Relaxed structures: NaLiNb2O6

One point defect at a time was put into NaLiNb2O6: Na-on-Li antisite; Li interstitial; Na interstitial. The perfect cell has 40 atoms. Its lattice was held, and the atoms relaxed.

A neutral Na-on-Li antisite in NaLiNb2O6 (R3), 40-atom cell, relaxed in PBE (Quantum ESPRESSO):
{"group": "R3", "cell": {"a": 10.652, "c": 15.125}, "sites": [["Li", "9b", 0.1611, 0.3333, 0.6922], ["Na", "3a", 0, 0, 0.3566], ["Na", "3a", 0, 0, 0.6414], ["Na", "9b", 0.0028, 0.5028, 0.6393], ["Nb", "3a", 0, 0, 0.1419], ["Nb", "3a", 0, 0, 0.8535], ["Nb", "9b", 0.1663, 0.3338, 0.1856], ["Nb", "9b", 0.1676, 0.3355, 0.4808], ["O", "9b", 0.0049, 0.3029, 0.5777], ["O", "9b", 0.007, 0.806, 0.5741], ["O", "9b", 0.0187, 0.1714, 0.0912], ["O", "9b", 0.0204, 0.6685, 0.0923], ["O", "9b", 0.0246, 0.865, 0.237], ["O", "9b", 0.1424, 0.4699, 0.0934], ["O", "9b", 0.1595, 0.0127, 0.7617], ["O", "9b", 0.1743, 0.1359, 0.91]]}

A neutral Li interstitial in NaLiNb2O6 (R3), 40-atom cell, spin-polarized, relaxed in PBE (Quantum ESPRESSO):
41
Lattice="5.0417 5.3261 3.075 -5.0417 5.3261 -3.075 -5.0417 0 6.15" pbc="T T T"
O -3.545 4.568 -1.523
Na -5.169 5.354 -0.044
Nb -2.158 5.353 -0.044
O -3.545 7.027 0.016
O -1.352 9.026 0.24
O -1.3 3.645 0.337
O -1.3 6.537 1.246
O -1.422 1.036 1.349
O -3.546 4.464 1.375
Nb -2.784 2.733 1.454
Li 0.443 2.762 1.456
Li 0.443 7.947 1.45
Nb -2.785 7.962 1.476
O 1.405 4.655 1.555
O -6.464 6.305 1.67
O -6.394 3.761 2.784
O -1.352 3.271 2.995
Nb 2.833 5.337 3.039
Na -0.367 5.367 3.04
O -3.601 7.284 3.049
O -1.423 8.72 2.999
O -3.55 1.901 3.058
Nb -7.826 5.365 3.087
Li -4.599 5.351 3.112
O 1.44 7.035 3.156
O -6.342 5.878 4.437
O 1.492 4.44 4.47
Na -5.409 2.675 4.575
Nb -2.208 2.691 4.551
Na -5.409 8.018 4.552
Nb -2.208 8.031 4.579
O -3.55 9.718 4.641
O -3.637 4.317 4.702
O -1.397 6.337 4.89
O -1.397 3.808 5.862
O -3.637 7.087 5.91
O -3.602 1.74 5.962
Nb -2.876 5.353 6.106
Li -0.055 5.354 6.103
Li 2.373 5.353 6.107
O -1.397 5.914 7.566

A neutral Na interstitial in NaLiNb2O6 (R3), 40-atom cell, relaxed in PBE (Quantum ESPRESSO):
{"group": "R3", "cell": {"a": 10.652, "c": 15.125}, "sites": [["Li", "3a", 0, 0, 0.3252], ["Li", "9b", 0.169, 0.3406, 0.6962], ["Na", "3a", 0, 0, 0.4955], ["Na", "3a", 0, 0, 0.6617], ["Na", "9b", 0.1656, 0.8322, 0.977], ["Nb", "3a", 0, 0, 0.1438], ["Nb", "3a", 0, 0, 0.861], ["Nb", "9b", 0.0017, 0.4981, 0.8551], ["Nb", "9b", 0.169, 0.8273, 0.4844], ["O", "9b", 0.0033, 0.8132, 0.5744], ["O", "9b", 0.0042, 0.3044, 0.5805], ["O", "9b", 0.0154, 0.668, 0.0962], ["O", "9b", 0.0199, 0.1727, 0.0942], ["O", "9b", 0.0252, 0.8685, 0.2422], ["O", "9b", 0.1458, 0.4761, 0.0972], ["O", "9b", 0.156, 0.0046, 0.7691], ["O", "9b", 0.1796, 0.1378, 0.9176]]}
